Relaxed structures: Ni5Cu7

The amount of Mn in Ni5Cu7 was varied, by putting it in place of one Cu atom (site 6 of 7) in cells of 36 and 12 atoms. In each cell the atoms and the lattice relaxed.

Ni5Cu7 (P3m1), spin-polarized, relaxed in r2SCAN:
{"group": "P3m1", "cell": {"a": 2.491, "c": 24.631}, "sites": [["Cu", "1a", 0, 0, 0.1651], ["Cu", "1a", 0, 0, 0.3347], ["Cu", "1a", 0, 0, 0.6669], ["Cu", "1a", 0, 0, 0.9994], ["Cu", "1b", "1/3", "2/3", 0.7518], ["Cu", "1c", "2/3", "1/3", 0.2499], ["Cu", "1c", "2/3", "1/3", 0.582], ["Ni", "1a", 0, 0, 0.4982], ["Ni", "1a", 0, 0, 0.8356], ["Ni", "1b", "1/3", "2/3", 0.0823], ["Ni", "1b", "1/3", "2/3", 0.4186], ["Ni", "1c", "2/3", "1/3", 0.9154]]}

Ni5Cu7 (P3m1), spin-polarized, relaxed in HSE06 (doubtful):
{"group": "P3m1", "cell": {"a": 2.541, "c": 25.2}, "sites": [["Cu", "1a", 0, 0, 0.1666], ["Cu", "1a", 0, 0, 0.3338], ["Cu", "1a", 0, 0, 0.6667], ["Cu", "1a", 0, 0, 0.9996], ["Cu", "1b", "1/3", "2/3", 0.7509], ["Cu", "1c", "2/3", "1/3", 0.25], ["Cu", "1c", "2/3", "1/3", 0.5825], ["Ni", "1a", 0, 0, 0.4989], ["Ni", "1a", 0, 0, 0.8345], ["Ni", "1b", "1/3", "2/3", 0.0833], ["Ni", "1b", "1/3", "2/3", 0.4176], ["Ni", "1c", "2/3", "1/3", 0.9156]]}

Ni5Cu7 (P3m1), spin-polarized, relaxed in HISS (doubtful):
{"group": "P3m1", "cell": {"a": 2.557, "c": 25.151}, "sites": [["Cu", "1a", 0, 0, 0.0002], ["Cu", "1a", 0, 0, 0.1668], ["Cu", "1a", 0, 0, 0.3333], ["Cu", "1a", 0, 0, 0.6666], ["Cu", "1b", "1/3", "2/3", 0.7505], ["Cu", "1c", "2/3", "1/3", 0.25], ["Cu", "1c", "2/3", "1/3", 0.5827], ["Ni", "1a", 0, 0, 0.4995], ["Ni", "1a", 0, 0, 0.8337], ["Ni", "1b", "1/3", "2/3", 0.0833], ["Ni", "1b", "1/3", "2/3", 0.4171], ["Ni", "1c", "2/3", "1/3", 0.9164]]}

Mn substituting for Cu (site 6 of 7) in Ni5Cu7 (P3m1), 4.76% Mn, spin-polarized, relaxed in r2SCAN:
{"group": "P31m", "cell": {"a": 4.329, "c": 24.66}, "sites": [["Cu", "1a", 0, 0, 0], ["Cu", "1a", 0, 0, 0.1653], ["Cu", "1a", 0, 0, 0.3342], ["Cu", "2b", "1/3", "2/3", 0], ["Cu", "2b", "1/3", "2/3", 0.1652], ["Cu", "2b", "1/3", "2/3", 0.3342], ["Cu", "2b", "1/3", "2/3", 0.6669], ["Cu", "3c", 0, 0.3366, 0.7531], ["Cu", "3c", 0, 0.6632, 0.5806], ["Cu", "3c", 0, 0.6666, 0.2497], ["Mn", "1a", 0, 0, 0.6667], ["Ni", "1a", 0, 0, 0.4976], ["Ni", "1a", 0, 0, 0.8362], ["Ni", "2b", "1/3", "2/3", 0.4967], ["Ni", "2b", "1/3", "2/3", 0.8371], ["Ni", "3c", 0, 0.333, 0.4177], ["Ni", "3c", 0, 0.3333, 0.0826], ["Ni", "3c", 0, 0.667, 0.9163]]}

Mn substituting for Cu (site 6 of 7) in Ni5Cu7 (P3m1), 4.76% Mn, spin-polarized, relaxed in PBEsol:
{"group": "P31m", "cell": {"a": 4.304, "c": 24.543}, "sites": [["Cu", "1a", 0, 0, 0.1651], ["Cu", "1a", 0, 0, 0.3345], ["Cu", "1a", 0, 0, 0.9996], ["Cu", "2b", "1/3", "2/3", 0.1651], ["Cu", "2b", "1/3", "2/3", 0.3345], ["Cu", "2b", "1/3", "2/3", 0.667], ["Cu", "2b", "1/3", "2/3", 0.9996], ["Cu", "3c", 0, 0.3351, 0.7528], ["Cu", "3c", 0, 0.6649, 0.5812], ["Cu", "3c", 0, 0.6666, 0.2497], ["Mn", "1a", 0, 0, 0.667], ["Ni", "1a", 0, 0, 0.4984], ["Ni", "1a", 0, 0, 0.8356], ["Ni", "2b", "1/3", "2/3", 0.4977], ["Ni", "2b", "1/3", "2/3", 0.8362], ["Ni", "3c", 0, 0.333, 0.4176], ["Ni", "3c", 0, 0.3334, 0.0824], ["Ni", "3c", 0, 0.667, 0.9163]]}

Mn substituting for Cu (site 6 of 7) in Ni5Cu7 (P3m1), 14.3% Mn, spin-polarized, relaxed in r2SCAN:
12
Lattice="2.5113 0 0 -1.2556 2.1748 0 0 0 24.701" pbc="T T T"
Cu 0 0 0.021
Ni 0 1.45 2.05
Cu 0 0 4.079
Cu 1.256 0.725 6.156
Cu 0 0 8.233
Ni 0 1.45 10.289
Ni 0 0 12.239
Cu 1.256 0.725 14.3
Mn 0 0 16.471
Cu 0 1.45 18.644
Ni 0 0 20.71
Ni 1.256 0.725 22.664

Mn substituting for Cu (site 6 of 7) in Ni5Cu7 (P3m1), 14.3% Mn, spin-polarized, relaxed in PBEsol:
12
Lattice="2.4753 0 0 -1.2376 2.1436 0 0 0 24.6066" pbc="T T T"
Ni 0 1.429 2.03
Cu 0 0 4.064
Cu 1.238 0.715 6.145
Cu 0 0 8.226
Ni 0 1.429 10.27
Ni 0 0 12.246
Cu 1.238 0.715 14.301
Mn 0 0 16.411
Cu 0 1.429 18.522
Ni 0 0 20.578
Ni 1.238 0.715 22.551
Cu 0 0 24.599

Mn substituting for Cu (site 6 of 7) in Ni5Cu7 (P3m1), 14.3% Mn, spin-polarized, relaxed in HSE06 (doubtful):
12
Lattice="2.5962 0 0 -1.2981 2.2484 0 0 0 25.1071" pbc="T T T"
Cu 0 0 0.031
Ni 0 1.499 2.109
Cu 0 0 4.187
Cu 1.298 0.749 6.265
Cu 0 0 8.34
Ni 0 1.499 10.416
Ni 0 0 12.451
Cu 1.298 0.749 14.547
Mn 0 0 16.735
Cu 0 1.499 18.924
Ni 0 0 21.019
Ni 1.298 0.749 23.065
